Relaxed structures: AgInSe2

The crystal structure of AgInSe2 was changed from I-42d to I41/amd, R3m or R-3m. The composition was held, and the atoms and the lattice relaxed within each structure's symmetry.

AgInSe2 (I41/amd), unstable to distortion according to a learned potential, relaxed in PBEsol (VASP):
{"group": "I4_1/amd", "origin": 2, "cell": {"a": 5.548, "c": 11.304}, "sites": [["Ag", "4b", 0, 0.25, 0.375], ["In", "4a", 0, 0.25, 0.875], ["Se", "8e", 0, 0.25, 0.1206]]}

AgInSe2 (R-3m), relaxed in PBEsol (VASP):
{"group": "R-3m", "cell": {"a": 3.937, "c": 19.413}, "sites": [["Ag", "3a", 0, 0, 0], ["In", "3b", 0, 0, 0.5], ["Se", "6c", 0, 0, 0.2499]]}
